Relaxed structures from a DFT study of B on Ti's site in BaTiO3 (P4mm)

They can include metastable forms and reference structures, such as a clean host or a free molecule. Learned potentials proposed many of the starting structures, and made any amorphous part.

A periodic cell (BBa12O36Ti11, charge -1), relaxed in r2SCAN:
60
Lattice="-3.972 -7.944 -4.1134 3.972 -7.944 4.1134 -7.944 3.972 4.1134" pbc="T T T"
B -2.569 -6.55 -2.611
O -2.082 -7.777 -2.12
O -3.782 -6.059 -2.107
Ti -6.01 -5.967 -2.148
O -1.961 -11.855 -2.004
O -3.932 -9.915 -2.009
O -5.912 -7.923 -1.99
O -7.868 -5.931 -1.998
Ba -3.894 -4.036 -0.096
Ba -3.956 -11.894 0.002
Ba -7.93 -7.927 -0.01
Ba -3.942 -7.908 -0.01
Ba -7.956 -3.935 0.021
O -1.963 -13.894 0.115
O -5.927 -9.909 0.134
O -1.993 -9.885 0.117
O -9.939 -5.959 0.088
O -5.905 -5.967 0.121
O -5.874 -2.002 0.063
O -1.997 -1.971 0.122
O -1.989 -5.959 0.312
Ti -9.971 -6.02 1.937
Ti -5.939 -2.004 1.935
Ti -5.986 -9.94 1.953
Ti -1.991 -9.894 1.997
Ti -5.957 -5.935 2.002
Ti -2.006 -1.996 1.968
O -5.928 -11.901 2.122
O -1.905 -11.94 2.112
O 1.994 -11.687 2.1
O -7.916 -9.918 2.114
O -0.012 -9.858 2.073
O 1.986 -7.866 2.09
Ti -2.026 -5.959 2.076
O -7.953 -5.892 2.086
O -5.872 -3.985 2.089
O -7.702 -1.972 2.107
O -3.879 -1.965 2.145
O -5.875 0.047 2.101
O -3.962 -9.941 2.156
O -5.955 -7.959 2.157
O -1.991 -7.958 2.183
O -3.972 -5.978 2.189
O 0.045 -5.927 2.151
O -1.962 -3.942 2.169
Ba -8.023 -3.883 4.01
Ba -8.026 -0.074 4.008
Ba -7.92 -7.966 4.128
Ba -0.005 -7.941 4.098
O -5.991 -5.893 4.15
Ba -3.979 -3.96 4.092
Ba -4.067 -8.033 4.193
O -5.921 -1.952 4.234
O -1.952 -5.944 4.251
O -6.065 -10.044 4.394
Ti -6.039 -5.96 6.015
Ti -2.035 -5.976 6.092
Ti -5.996 -2.007 6.069
O -3.928 -5.923 6.17
Ba -4.081 -4.071 8.084

A periodic cell (BBa12O36Ti11, charge +3), relaxed in r2SCAN:
60
Lattice="-3.972 -7.944 -4.1134 3.972 -7.944 4.1134 -7.944 3.972 4.1134" pbc="T T T"
O -2.418 -5.452 -2.442
Ti -6.156 -5.957 -2.202
O -3.944 -9.871 -2.058
O -5.915 -7.849 -2.064
O -3.795 -5.801 -2.115
O -2.053 -4.097 -1.999
Ba -3.957 -7.916 -0.097
O -1.82 -6.137 -0.105
Ba -7.967 -3.964 -0.014
Ba -3.984 -3.986 -0.033
O -1.961 -1.978 0.028
O -2.003 -13.858 0.068
O -2 -9.932 0.111
O -5.959 -5.95 0.057
O -9.923 -5.898 0.108
O -6.019 -1.992 0.131
Ti -5.975 -9.934 1.732
Ti -2.041 -9.998 1.942
Ti -1.98 -6.074 1.932
Ti -9.933 -5.97 1.931
Ti -5.985 -5.985 1.901
Ti -1.956 -2.038 1.885
O -3.89 -5.968 1.99
O -1.958 -3.932 1.995
Ti -5.919 -2.039 1.958
O -3.996 -1.971 2.045
O -5.972 -11.852 2.093
O -2.004 -11.895 2.1
O -7.892 -9.901 2.125
O -4.015 -9.917 2.108
O 0.016 -9.936 2.111
O -5.941 -7.971 2.101
O 2.022 -7.952 2.099
O -9.919 -7.897 2.065
O -1.971 -7.923 2.097
O -7.91 -5.959 2.073
O 0.029 -5.96 2.074
O -5.931 -3.99 2.094
O -5.999 0.018 2.088
O -9.808 -3.829 2.17
O -8.066 -2.124 2.198
B -9.376 -2.533 2.617
Ba -7.98 -7.892 4.041
Ba -3.974 -4.003 4.018
Ba -0.027 -3.983 4.017
Ba -4 0.016 4.033
Ba -7.931 -11.864 4.105
Ba -4.014 -7.967 4.095
Ba -0.037 -7.961 4.077
O -1.997 -1.972 4.063
Ba -7.939 -0.035 4.058
O -5.914 -5.993 4.248
O -2.023 -5.963 4.169
Ba -7.819 -4.106 4.177
O -5.925 -1.989 4.232
Ti -2.096 -5.986 6.029
Ti -5.993 -5.826 6.101
Ti -5.958 -1.937 6.064
O -3.981 -5.986 6.218
O -0.027 -5.938 6.163

A periodic cell (BBa12O36Ti11, charge +2, atomic moments summing to 0.9 μB), relaxed in r2SCAN:
60
Lattice="-3.972 -7.944 -4.1134 3.972 -7.944 4.1134 -7.944 3.972 4.1134" pbc="T T T"
Ti -6.131 -6 -2.12
O -3.907 -9.861 -1.969
O -5.932 -7.971 -1.975
O -2.631 -6.524 -1.997
O -7.945 -5.998 -1.991
O -3.862 -5.939 -2.007
O -1.962 -9.918 0.041
Ba -7.94 -3.971 -0.019
Ba -3.912 -4.017 -0.029
O -5.946 -9.941 0.149
Ba -3.99 -7.959 0.057
O -5.945 -5.962 0.086
O -5.922 -2.019 0.089
O -1.94 -2.042 0.137
O -1.958 -13.958 0.151
O -9.944 -5.94 0.174
O -1.963 -5.981 0.305
B -9.453 -1.529 1.504
Ti -2.004 -9.949 1.946
Ti -5.879 -2.03 1.918
Ti -5.995 -9.98 1.989
Ti -9.926 -6.241 2.011
Ti -5.957 -5.98 1.955
O -8.169 -1.995 1.954
Ti -1.915 -2 1.971
O -1.932 -11.985 2.104
O -7.916 -9.959 2.128
O -3.896 -9.952 2.068
O 0.085 -10.02 2.084
O -1.919 -8.019 2.122
O 2.004 -8.004 2.09
O -5.964 -7.9 2.088
O -8.012 -5.892 2.107
O -3.983 -5.935 2.127
Ti -1.969 -5.942 2.05
O 1.995 -4.049 2.104
O -5.997 -3.943 2.1
O -3.987 -2.01 2.088
O -5.976 -0.021 2.126
O -5.939 -11.911 2.151
O 0.057 -5.997 2.169
O -1.925 -3.956 2.171
Ba -3.875 -7.904 3.986
Ba -7.985 -0.098 4.034
Ba -7.926 -7.994 4.102
Ba 0.018 -8.008 4.081
Ba -3.97 -3.977 4.081
Ba -0.016 -3.998 4.14
Ba -7.992 -3.938 4.054
Ba -3.971 -0.061 4.095
O -5.81 -9.813 4.213
O -5.957 -5.953 4.182
O -5.982 -2.032 4.232
O -1.963 -5.967 4.271
O -5.836 -8.098 6.022
Ti -5.983 -6.025 5.993
Ti -2.07 -6.013 6.109
Ti -5.996 -2.127 6.07
O -3.959 -5.977 6.22
Ba -3.978 -4.012 8.188

A periodic cell (BBa12O36Ti11, charge -1), relaxed in r2SCAN:
60
Lattice="-3.972 -7.944 -4.1134 3.972 -7.944 4.1134 -7.944 3.972 4.1134" pbc="T T T"
Ba -3.96 -7.894 -4.066
B -2.589 -5.356 -2.587
Ti -6.035 -5.921 -2.117
O -3.8 -5.845 -2.084
O -2.096 -4.135 -2.092
O -1.991 -8.169 -1.99
O -5.884 -7.916 -1.992
O -7.887 -5.933 -1.968
Ba -0.133 -11.79 -0.118
Ba -3.907 -7.89 -0.07
Ba -0.098 -7.889 -0.082
Ba -0.089 -4.074 -0.071
Ba -3.95 -4.01 -0.005
O -1.981 -13.886 0.14
O -5.902 -5.965 0.106
Ba -8.043 -3.896 0.104
O -5.898 -2.012 0.103
O -1.981 -2.029 0.1
O -5.935 -9.91 0.157
O -2.035 -9.939 0.193
O -1.997 -5.976 0.33
Ti -10.012 -5.952 1.922
Ti -6.009 -9.903 1.974
Ti 1.894 -9.854 1.968
Ti -5.97 -5.958 1.969
Ti -5.961 -2.009 1.982
Ti -1.997 -2.013 1.96
O -7.93 -9.93 2.135
Ti -2.056 -9.921 2.056
O 0.021 -9.935 2.126
O -5.946 -7.952 2.139
O 2 -7.995 2.141
O -7.908 -5.994 2.066
Ti -2.036 -5.978 2.091
O -5.889 -4.008 2.122
O 1.964 -4.043 2.11
O -0.012 -2.055 2.108
O -7.723 -1.999 2.139
O -5.887 0.022 2.124
O -5.968 -11.894 2.183
O -1.97 -11.923 2.159
O -3.982 -9.94 2.201
O -1.988 -7.978 2.212
O -3.977 -5.993 2.202
O 0.032 -5.999 2.176
O -1.983 -3.965 2.187
O -3.878 -1.974 2.153
Ba -0.011 -7.944 4.141
Ba -3.986 -3.973 4.128
Ba -0.035 -3.965 4.143
Ba -3.966 0.004 4.095
Ba -4.028 -7.986 4.178
O -5.992 -5.948 4.242
O -5.986 1.932 4.164
O -1.98 -5.943 4.3
O -5.932 -2.016 4.257
O -6.084 -9.805 4.417
Ti -6.014 -1.955 6.098
O -3.983 -6.019 6.237
Ti -2.076 -5.983 6.16

A periodic cell (BBa26O78Ti25, charge -1), relaxed in r2SCAN:
130
Lattice="11.9159 3.972 0 0 11.9159 -4.1134 3.972 0 12.3402" pbc="T T T"
O 6.011 13.895 -4.05
Ti 1.953 9.868 -2.176
Ti 5.952 9.945 -2.148
Ti 9.932 9.918 -2.136
O 1.874 12.072 -2.128
Ti 9.91 13.885 -2.147
O 5.934 7.946 -1.987
O 1.989 7.984 -2.027
O 7.956 9.907 -1.999
O 11.928 9.922 -1.991
O 3.943 9.995 -2.008
O 6.027 11.888 -2.012
O 9.954 11.905 -1.989
O 8.035 13.906 -1.979
O 11.942 13.908 -2.011
Ba 3.914 12.001 -0.097
Ba 7.921 3.959 -0.039
Ba 11.96 7.901 0.03
Ba 3.966 7.971 -0.033
Ba 7.937 7.95 -0.025
Ba 7.951 11.915 -0.018
Ba 11.912 11.931 -0.024
Ba 3.881 3.876 0.079
O 9.937 5.942 0.092
O 1.986 6.021 0.052
O 5.955 5.959 0.102
O 5.955 9.948 0.102
O 9.937 9.923 0.112
O 1.985 9.993 0.082
O 9.944 13.916 0.118
O 1.867 1.856 0.275
B 1.387 1.379 1.489
Ti 5.959 1.977 1.943
Ti 5.902 5.95 1.941
Ti 9.872 5.929 1.934
Ti 1.967 5.971 1.933
Ti 1.982 9.945 1.948
Ti 5.946 9.936 1.942
O 12.085 5.846 1.987
Ti 9.945 9.934 1.953
Ti 9.929 13.914 1.957
O 4.208 1.998 2.121
O 6.025 4.015 2.093
O 9.959 3.982 2.097
O 2.003 4.218 2.113
O 4.011 6.021 2.086
O 8.005 5.975 2.088
O 10.008 7.915 2.1
O 1.993 8.042 2.103
O 5.991 7.959 2.096
O 7.963 9.923 2.1
O 3.991 9.953 2.093
O 11.894 10.001 2.096
O 5.98 11.923 2.11
O 9.919 11.927 2.106
O 11.906 13.924 2.108
Ba 3.916 3.913 4.016
Ba 12.007 7.885 4.013
Ba 7.953 3.972 4.09
Ba 11.948 4.005 4.08
Ba 3.976 7.947 4.074
Ba 7.964 7.942 4.072
Ba 3.969 11.893 4.079
Ba 7.952 11.905 4.085
Ba 11.904 11.92 4.079
O 5.997 1.991 4.236
O 5.962 5.95 4.207
O 9.977 5.959 4.205
O 5.97 9.919 4.219
O 9.943 9.913 4.221
O 13.906 9.966 4.234
O 13.893 13.887 4.214
O 9.91 13.901 4.255
O 1.987 1.993 4.401
Ti 5.956 5.932 6.044
Ti 13.869 13.857 6.044
Ti 5.954 1.979 6.061
Ti 9.95 5.963 6.062
Ti 5.976 9.896 6.06
Ti 9.943 9.918 6.062
Ti 13.9 9.905 6.063
Ti 9.905 13.89 6.112
O 7.953 1.999 6.236
O 5.966 3.978 6.224
O 9.922 3.983 6.225
O 3.983 5.958 6.213
O 7.948 5.959 6.204
Ti 13.906 5.952 6.157
O 5.968 7.934 6.215
O 9.927 7.942 6.223
O 3.968 9.894 6.184
O 7.943 9.924 6.218
O 11.913 9.925 6.221
O 5.95 11.9 6.216
O 9.919 11.903 6.223
O 13.892 11.912 6.226
O 11.913 13.885 6.206
O 4.007 1.994 6.265
O 13.904 3.975 6.282
O 11.888 5.97 6.276
O 13.907 7.975 6.265
Ba 15.775 15.757 8.066
Ba 3.977 3.979 8.208
Ba 7.944 3.971 8.213
Ba 11.893 3.965 8.219
Ba 3.97 7.909 8.187
Ba 7.944 7.929 8.199
Ba 11.902 7.95 8.217
Ba 7.911 11.943 8.249
Ba 11.915 11.897 8.199
O 5.949 9.923 8.318
O 13.89 13.869 8.338
O 5.965 1.978 8.36
O 5.964 5.941 8.379
O 9.91 5.956 8.369
O 13.9 5.972 8.373
O 9.925 9.921 8.35
O 13.911 9.928 8.362
Ti 5.931 1.938 10.176
Ti 5.953 5.901 10.233
Ti 9.896 5.946 10.217
Ti 13.882 5.961 10.208
O 3.976 1.967 10.337
O 13.876 3.956 10.315
O 11.913 5.963 10.348
O 7.917 1.971 10.386
O 5.954 3.945 10.382
O 9.907 3.967 10.359
O 7.934 5.948 10.366
O 13.921 7.936 10.358

A periodic cell (BBa26O78Ti25, charge +1), relaxed in r2SCAN:
130
Lattice="11.9159 3.972 0 0 11.9159 -4.1134 3.972 0 12.3402" pbc="T T T"
Ti 5.968 9.945 -2.151
Ti 1.979 9.709 -2.107
Ti 9.954 9.911 -2.14
Ti 9.974 13.9 -2.145
O 1.97 7.932 -2.016
O 5.904 8 -2.007
O 11.902 9.946 -2.006
O 3.862 10.047 -1.976
O 7.899 9.977 -1.997
O 5.89 11.96 -1.993
O 9.941 11.965 -1.982
O 7.886 13.905 -2.024
O 11.941 14 -1.971
Ba 4.042 4.011 -0.105
Ba 7.929 3.961 -0.056
O 2.117 2.143 -0.006
Ba 3.974 7.95 -0.02
Ba 11.913 7.909 -0.005
Ba 7.911 7.954 -0.035
Ba 7.923 11.929 -0.022
Ba 11.88 11.905 0.007
Ba 3.909 12.009 -0.049
O 5.964 1.983 0.082
O 9.867 5.945 0.087
O 1.987 5.963 0.052
O 5.957 5.973 0.121
O 5.928 9.946 0.113
O 9.916 9.921 0.116
O 1.966 9.998 0.055
O 9.925 13.904 0.113
B 2.345 2.365 1.482
O 3.68 1.935 1.914
Ti 6.009 1.983 1.919
O 2.047 3.784 1.888
Ti 9.791 5.928 1.947
Ti 1.956 5.957 1.884
Ti 1.961 9.977 1.95
Ti 5.908 9.952 1.944
Ti 5.875 5.959 1.958
O 11.91 5.956 2.039
Ti 9.882 9.916 1.957
Ti 9.902 13.913 1.957
O 1.328 1.343 2.085
O 5.906 3.939 2.1
O 9.902 3.97 2.123
O 3.97 5.929 2.089
O 7.942 5.925 2.106
O 1.988 7.876 2.054
O 5.941 7.919 2.106
O 9.942 7.885 2.108
O 3.959 9.908 2.09
O 7.95 9.899 2.1
O 11.958 9.858 2.086
O 5.947 11.894 2.106
O 9.945 11.872 2.102
O 7.954 13.882 2.098
O 11.933 13.878 2.089
O 13.899 15.835 2.163
Ba 3.891 3.889 4.014
Ba 11.97 7.864 4.025
Ba 7.913 3.948 4.093
Ba 11.902 4.033 4.122
Ba 3.946 7.922 4.076
Ba 7.922 7.929 4.086
Ba 3.977 11.91 4.124
Ba 7.931 11.907 4.078
Ba 11.923 11.882 4.062
O 5.9 1.982 4.232
O 5.935 5.937 4.216
O 9.919 5.946 4.232
O 5.94 9.927 4.227
O 9.936 9.901 4.207
O 13.899 9.864 4.213
O 9.955 13.884 4.198
O 13.904 13.876 4.213
O 2.002 1.999 4.478
Ti 9.934 9.905 6.04
Ti 9.919 13.859 6.044
Ti 5.907 1.986 6.093
Ti 5.927 5.92 6.059
Ti 9.911 5.967 6.078
Ti 5.946 9.892 6.064
Ti 13.889 9.894 6.057
Ti 13.889 13.878 6.057
O 5.955 3.964 6.219
O 9.932 3.954 6.218
O 3.964 5.95 6.215
O 7.929 5.95 6.212
Ti 13.864 5.983 6.215
O 9.919 7.944 6.217
O 5.941 7.957 6.222
O 3.972 9.942 6.226
O 7.936 9.928 6.204
O 11.905 9.927 6.214
O 5.959 11.935 6.24
O 9.932 11.918 6.199
O 13.905 11.912 6.211
O 11.935 13.9 6.214
O 4.006 1.972 6.306
O 11.879 5.951 6.288
O 13.892 7.971 6.308
Ba 7.939 3.947 8.183
Ba 3.972 3.959 8.228
Ba 11.901 3.957 8.221
Ba 3.953 7.927 8.174
Ba 7.937 7.937 8.17
Ba 11.896 7.965 8.227
Ba 7.943 11.923 8.189
Ba 11.922 11.912 8.191
O 5.942 5.964 8.321
O 9.906 5.978 8.326
O 5.971 1.981 8.374
O 13.894 5.959 8.383
O 5.928 9.993 8.405
O 9.902 9.951 8.354
O 13.888 9.954 8.367
O 13.916 13.913 8.361
Ti 5.963 5.852 10.169
Ti 9.926 5.947 10.159
Ti 13.893 5.942 10.228
Ti 5.966 1.937 10.254
O 7.989 1.993 10.284
O 5.959 4.007 10.28
O 9.947 4.002 10.294
O 13.894 3.983 10.338
O 7.934 5.984 10.311
O 11.889 5.994 10.326
O 13.878 7.978 10.346
O 3.964 2.001 10.356
Ba 3.977 0.036 12.327

A periodic cell (BBa26O78Ti25, charge +3), relaxed in r2SCAN:
130
Lattice="11.9159 3.972 0 0 11.9159 -4.1134 3.972 0 12.3402" pbc="T T T"
Ti 5.979 9.92 -2.171
Ti 9.926 9.916 -2.187
Ti 9.99 13.91 -2.155
Ti 2.035 9.885 -2.114
O 5.974 7.949 -2.005
O 1.995 8.009 -2.003
O 3.998 9.934 -1.985
O 7.966 9.942 -2.02
O 11.924 9.958 -2.006
O 5.982 11.909 -1.979
O 9.943 11.969 -2.021
O 7.921 13.934 -2.006
O 11.931 13.971 -1.998
O 2.12 12.074 -1.89
Ba 11.845 8.007 -0.056
Ba 3.958 3.966 0.024
Ba 7.927 3.971 -0.024
Ba 11.919 4.006 0.023
Ba 3.988 7.957 -0.027
Ba 7.926 7.952 -0.049
Ba 7.974 11.904 -0.023
Ba 11.895 11.946 -0.046
O 5.93 5.949 0.141
O 1.975 5.99 0.118
O 9.915 5.989 0.096
O 1.997 9.939 0.119
O 9.929 9.935 0.132
Ba 4.131 11.785 0.116
O 9.938 13.924 0.103
O 5.914 1.993 0.173
O 6.007 9.89 0.168
O 1.51 2.482 1.678
Ti 9.754 5.99 1.948
Ti 9.939 13.919 1.935
Ti 6.025 1.962 2.011
Ti 5.847 5.942 1.974
Ti 1.914 6.13 1.957
Ti 5.993 9.892 2.006
Ti 9.917 9.937 1.971
Ti 1.982 10.014 1.955
O 1.87 3.852 2.065
O 5.916 3.971 2.136
O 9.977 4.05 2.109
O 3.932 5.915 2.116
O 7.944 5.963 2.09
O 12.063 6.094 2.059
O 1.978 7.934 2.107
O 5.948 7.92 2.146
O 9.928 7.953 2.117
O 3.974 9.908 2.142
O 7.954 9.917 2.147
O 11.924 9.945 2.118
O 2.009 11.898 2.115
O 5.989 11.915 2.131
O 9.93 11.928 2.109
O 11.932 13.905 2.113
O 3.835 1.876 2.224
B 2.555 1.435 2.667
O 2.157 1.829 4.042
Ba 3.96 3.944 4.09
Ba 7.943 3.978 4.091
Ba 11.943 4.015 4.074
Ba 3.97 7.964 4.114
Ba 7.935 7.956 4.12
Ba 11.907 7.953 4.117
Ba 3.978 11.898 4.103
Ba 7.972 11.91 4.095
Ba 11.887 11.949 4.107
O 5.974 1.978 4.22
O 5.955 5.969 4.232
O 9.953 5.978 4.189
O 9.942 9.938 4.248
O 13.9 9.922 4.202
O 5.967 9.953 4.274
O 9.91 13.92 4.273
O 13.898 13.915 4.252
Ti 9.903 5.967 6.042
Ti 5.998 1.977 6.062
Ti 5.92 5.942 6.06
Ti 13.941 5.97 6.122
Ti 5.96 9.925 6.112
Ti 9.918 9.942 6.086
Ti 13.879 9.966 6.051
Ti 9.932 13.913 6.099
Ti 13.912 13.918 6.085
O 3.977 1.971 6.217
O 7.958 2.005 6.211
O 5.967 3.987 6.215
O 9.952 3.983 6.214
O 11.994 5.948 6.155
O 3.987 5.968 6.219
O 7.982 5.968 6.204
O 9.956 7.943 6.224
O 13.93 7.898 6.152
O 5.965 7.974 6.249
O 7.954 9.947 6.246
O 11.95 9.933 6.223
O 9.932 11.928 6.247
O 13.91 11.924 6.215
O 11.904 13.923 6.248
O 3.976 9.96 6.252
O 5.959 11.997 6.291
Ba 3.964 3.993 8.183
Ba 7.973 3.996 8.186
Ba 11.908 3.983 8.199
Ba 3.984 7.949 8.212
Ba 7.952 7.938 8.202
Ba 11.917 7.934 8.183
Ba 11.929 11.932 8.208
O 5.97 2 8.254
O 13.93 5.96 8.295
O 9.937 9.942 8.339
O 13.911 9.931 8.317
Ba 7.959 11.919 8.256
O 13.923 13.947 8.348
O 5.971 5.949 8.376
O 9.945 5.957 8.35
O 5.969 9.992 8.387
Ti 5.958 1.98 10.036
Ti 5.958 5.912 10.206
Ti 13.879 5.945 10.19
Ti 9.91 5.953 10.186
O 13.924 4.006 10.339
O 11.948 5.965 10.321
O 13.914 7.97 10.307
O 4.028 2.018 10.385
O 7.883 2.014 10.414
O 5.957 3.967 10.398
O 9.919 3.988 10.366
O 7.946 5.969 10.352

A periodic cell (BBa26O78Ti25, charge +2, atomic moments summing to 0.9 μB), relaxed in r2SCAN:
130
Lattice="11.9159 3.972 0 0 11.9159 -4.1134 3.972 0 12.3402" pbc="T T T"
Ti 5.975 9.95 -2.154
Ti 1.984 9.703 -2.106
Ti 9.956 9.908 -2.143
Ti 9.967 13.899 -2.14
O 1.977 7.924 -2.021
O 5.922 7.997 -2.011
O 11.918 9.935 -2.005
O 3.872 10.047 -1.979
O 7.912 9.975 -2
O 5.903 11.965 -2
O 9.955 11.961 -1.988
O 7.907 13.914 -2.024
O 11.956 14.008 -1.971
Ba 4.073 4.042 -0.137
Ba 7.937 3.966 -0.057
Ba 11.924 7.92 -0.005
Ba 3.983 7.954 -0.028
Ba 7.925 7.952 -0.038
Ba 7.934 11.924 -0.029
Ba 11.882 11.901 0.002
Ba 3.937 11.989 -0.037
O 5.968 1.996 0.086
O 2.145 2.112 0.124
O 9.933 5.943 0.143
O 2.001 5.964 0.059
O 5.967 5.979 0.122
O 5.94 9.944 0.112
O 9.931 9.916 0.118
O 1.974 9.996 0.054
O 9.926 13.896 0.12
B 2.473 2.473 1.515
Ti 6.009 1.996 1.921
O 2.105 3.814 1.918
Ti 1.962 5.989 1.893
Ti 5.917 9.939 1.944
Ti 1.97 9.981 1.949
O 3.756 1.992 1.967
Ti 9.747 5.928 1.993
Ti 5.866 5.961 1.961
Ti 9.888 9.908 1.958
Ti 9.901 13.895 1.966
O 1.34 1.407 2.111
O 5.927 3.956 2.101
O 9.925 3.982 2.139
O 3.984 5.945 2.092
O 7.939 5.938 2.115
O 12.02 5.955 2.116
O 1.998 7.884 2.055
O 5.954 7.932 2.11
O 9.971 7.885 2.128
O 3.969 9.912 2.089
O 7.967 9.898 2.101
O 11.975 9.86 2.089
O 5.955 11.898 2.103
O 9.954 11.876 2.104
O 7.956 13.881 2.104
O 11.942 13.88 2.089
O 13.905 15.834 2.16
Ba 3.915 3.911 4.044
Ba 7.914 3.944 4.105
Ba 3.959 7.932 4.084
Ba 7.927 7.942 4.1
Ba 11.968 7.913 4.072
Ba 3.978 11.902 4.113
Ba 7.945 11.898 4.077
Ba 11.926 11.889 4.065
O 5.916 1.984 4.228
Ba 11.875 3.975 4.175
O 5.945 5.945 4.222
O 9.95 5.95 4.207
O 5.952 9.934 4.238
O 9.944 9.911 4.217
O 13.912 9.88 4.214
O 9.952 13.885 4.202
O 13.908 13.879 4.214
O 1.978 1.957 4.43
Ti 9.93 13.867 6.045
Ti 5.92 1.979 6.077
Ti 5.938 5.923 6.061
Ti 9.926 5.972 6.074
Ti 5.955 9.896 6.073
Ti 9.938 9.917 6.051
Ti 13.9 9.907 6.056
Ti 13.893 13.879 6.055
O 5.963 3.966 6.221
O 9.94 3.955 6.213
O 3.974 5.953 6.221
O 7.948 5.954 6.206
Ti 13.879 5.978 6.183
O 9.933 7.942 6.212
O 5.954 7.961 6.231
O 3.977 9.945 6.23
O 7.947 9.934 6.214
O 11.92 9.927 6.214
O 5.966 11.947 6.248
O 9.937 11.922 6.208
O 13.91 11.915 6.215
O 11.937 13.903 6.213
O 4 1.972 6.283
O 11.892 5.952 6.28
O 13.903 7.96 6.278
Ba 3.975 3.962 8.216
Ba 7.956 3.959 8.179
Ba 11.905 3.963 8.219
Ba 3.957 7.928 8.176
Ba 7.95 7.941 8.174
Ba 11.909 7.966 8.22
Ba 3.958 11.913 8.176
Ba 7.954 11.928 8.19
Ba 11.928 11.915 8.194
O 5.954 5.953 8.331
O 9.925 5.983 8.323
O 5.972 1.978 8.356
O 13.908 5.958 8.377
O 13.901 9.946 8.364
O 5.937 9.999 8.406
O 9.913 9.952 8.353
O 13.92 13.916 8.367
Ti 5.975 1.939 10.188
Ti 5.963 5.851 10.171
Ti 13.901 5.948 10.214
Ti 9.935 5.964 10.154
O 7.978 2 10.296
O 5.974 3.988 10.31
O 9.96 4.005 10.29
O 13.907 3.985 10.342
O 7.951 5.985 10.304
O 11.918 5.994 10.336
O 13.896 7.972 10.347
O 3.99 2.002 10.364

A periodic cell (BBa12O36Ti11, charge +3), relaxed in r2SCAN:
60
Lattice="-3.972 -7.944 -4.1134 3.972 -7.944 4.1134 -7.944 3.972 4.1134" pbc="T T T"
Ti -6.132 -5.924 -2.158
O -1.976 -11.856 -2.025
O -3.943 -9.867 -2.038
O -5.914 -7.912 -2.027
O -3.856 -5.982 -1.982
O -2.624 -5.512 -1.726
Ba -7.871 -4.007 -0.131
Ba -3.977 -11.85 -0.038
Ba -3.92 -7.908 -0.013
Ba -0.036 -4.006 -0.03
O -1.949 -13.872 0.111
O -5.949 -9.889 0.095
O -1.949 -9.889 0.108
O -9.921 -5.958 0.07
O -5.929 -5.969 0.09
Ba -4.011 -3.921 0.068
O -5.969 -1.986 0.109
O -1.972 -2.003 0.065
O -1.905 -5.934 0.254
B -9.424 -2.502 1.589
Ti -5.977 -9.879 1.909
Ti -9.907 -5.923 1.898
Ti -6 -5.929 1.948
O -9.793 -3.87 1.949
Ti -5.931 -1.944 1.935
Ti -1.928 -1.946 1.937
Ti -2.013 -9.894 1.953
O -8.139 -2.033 2.014
O -1.942 -11.944 2.097
O 0.085 -10.012 2.146
O -7.925 -9.896 2.104
O -3.944 -9.943 2.075
O -5.934 -7.962 2.124
O -1.959 -7.959 2.143
O 1.978 -7.867 2.1
O -7.927 -5.969 2.079
O -3.955 -5.943 2.124
Ti -2.063 -5.91 2.128
O 0.018 -5.913 2.142
O -5.971 -3.986 2.108
O -4.017 -1.954 2.077
O -6.018 -0.015 2.096
O -3.977 1.977 2.055
O -1.989 -3.91 2.15
Ba -7.914 -11.86 4.101
Ba -4.008 -7.973 4.092
Ba -7.933 -7.913 4.086
Ba -0.039 -7.92 4.101
Ba -7.978 -3.916 4.062
Ba -4.006 -3.906 4.074
Ba -3.975 0.006 4.062
O -2.03 -5.95 4.212
O -5.996 -1.944 4.231
O -5.955 -5.991 4.296
O -5.859 -10.008 4.376
Ti -2.115 -5.92 6.082
Ti -6.005 -5.677 6.116
Ti -5.971 -1.856 6.068
O -4.027 -6.021 6.24
O -2.017 -4.003 6.204

A periodic cell (BBa12O36Ti11, charge +3), relaxed in HSE06:
60
Lattice="-3.972 -7.944 -4.1134 3.972 -7.944 4.1134 -7.944 3.972 4.1134" pbc="T T T"
O -2.418 -5.472 -2.424
Ti -6.181 -5.971 -2.226
O -3.942 -9.859 -2.055
O -5.916 -7.819 -2.061
O -3.765 -5.79 -2.107
O -2.075 -4.151 -2.026
Ba -3.968 -7.923 -0.121
O -1.808 -6.158 -0.1
Ba -7.973 -3.963 -0.021
Ba -3.988 -3.983 -0.047
O -2.01 -13.844 0.084
O -2.001 -9.948 0.138
O -5.964 -5.95 0.084
O -9.921 -5.89 0.146
O -1.957 -1.971 0.056
O -6.028 -1.987 0.156
Ti -5.99 -9.941 1.733
Ti -2.059 -10.029 1.926
Ti -1.992 -6.115 1.872
Ti -9.956 -5.981 1.919
Ti -6.018 -6.004 1.882
Ti -5.9 -2.057 1.938
Ti -1.952 -2.06 1.871
O -3.845 -5.961 1.972
O -1.951 -3.895 1.986
O -4.007 -1.965 2.042
O -2 -11.886 2.11
O -5.97 -11.833 2.102
O -7.878 -9.881 2.138
O -4.003 -9.909 2.117
O 0.034 -9.93 2.115
O -5.924 -7.954 2.104
O -9.92 -7.887 2.063
O -1.955 -7.908 2.097
O 2.023 -7.947 2.099
O -7.891 -5.965 2.078
O 0.045 -5.947 2.071
O -5.923 -3.986 2.094
O -6.008 0.033 2.095
O -9.796 -3.847 2.19
O -8.064 -2.145 2.213
B -9.364 -2.557 2.614
Ba -7.975 -7.896 4.041
Ba -3.969 -4 3.998
Ba -0.041 -3.99 4.003
Ba -7.96 -0.046 4.022
Ba -4.003 0.007 4.013
Ba -7.946 -11.857 4.092
Ba -4.009 -7.954 4.074
Ba -0.04 -7.962 4.07
O -2.003 -1.972 4.091
O -2.029 -5.959 4.207
Ba -7.821 -4.117 4.161
O -5.904 -5.981 4.288
O -5.92 -1.979 4.258
Ti -2.104 -5.995 6.015
Ti -5.981 -1.918 6.046
Ti -5.991 -5.794 6.102
O -3.972 -5.98 6.233
O -0.027 -5.932 6.169
